Relaxed structures: Sc5InN6

Biaxial strain was applied to Sc5InN6 in the (001) plane. Positive strain is tensile. Indices refer to the conventional cell of the ordered crystal (C2/m). On the cubic axes of the simpler crystal in which Sc and In aren't told apart, (001) is of the type {511}. The atoms and the rest of the lattice relaxed, so that the only stress is the imposed one.

Sc5InN6 (C2/m), -0.5% biaxial strain in the (001) plane, relaxed in PBE (VASP):
{"group": "C2/m", "cell": {"a": 16.595, "b": 3.208, "c": 5.585, "beta": 109.07}, "sites": [["In", "2d", 0, 0.5, 0.5], ["N", "4i", 0.0854, 0.5, 0.93], ["N", "4i", 0.0872, 0, 0.4144], ["N", "4i", 0.2488, 0.5, 0.7513], ["Sc", "2a", 0, 0, 0], ["Sc", "4i", 0.167, 0.5, 0.3339], ["Sc", "4i", 0.1673, 0, 0.835]]}

Sc5InN6 (C2/m), +0.5% biaxial strain in the (001) plane, relaxed in PBE (VASP):
{"group": "C2/m", "cell": {"a": 16.741, "b": 3.24, "c": 5.562, "beta": 109.29}, "sites": [["In", "2d", 0, 0.5, 0.5], ["N", "4i", 0.0851, 0.5, 0.2416], ["N", "4i", 0.0876, 0, 0.7614], ["N", "4i", 0.2487, 0.5, 0.7459], ["Sc", "2a", 0, 0, 0], ["Sc", "4i", 0.1669, 0.5, 0], ["Sc", "4i", 0.1675, 0, 0.5003]]}

Sc5InN6 (C2/m), +1% biaxial strain in the (001) plane, relaxed in PBE (VASP):
{"group": "C2/m", "cell": {"a": 16.758, "b": 3.256, "c": 5.552, "beta": 108.87}, "sites": [["In", "2d", 0, 0.5, 0.5], ["N", "4i", 0.0849, 0.5, 0.2421], ["N", "4i", 0.0878, 0, 0.7622], ["N", "4i", 0.2487, 0.5, 0.7457], ["Sc", "2a", 0, 0, 0], ["Sc", "4i", 0.1669, 0.5, 0], ["Sc", "4i", 0.1676, 0, 0.5007]]}

Sc5InN6 (C2/m), +1% biaxial strain in the (001) plane, other dimensions held, relaxed in PBE (VASP):
{"group": "C2/m", "cell": {"a": 16.825, "b": 3.256, "c": 5.58, "beta": 109.26}, "sites": [["In", "2d", 0, 0.5, 0.5], ["N", "4i", 0.085, 0.5, 0.2415], ["N", "4i", 0.0876, 0, 0.7615], ["N", "4i", 0.2487, 0.5, 0.7458], ["Sc", "2a", 0, 0, 0], ["Sc", "4i", 0.1669, 0.5, 0.9999], ["Sc", "4i", 0.1675, 0, 0.5003]]}
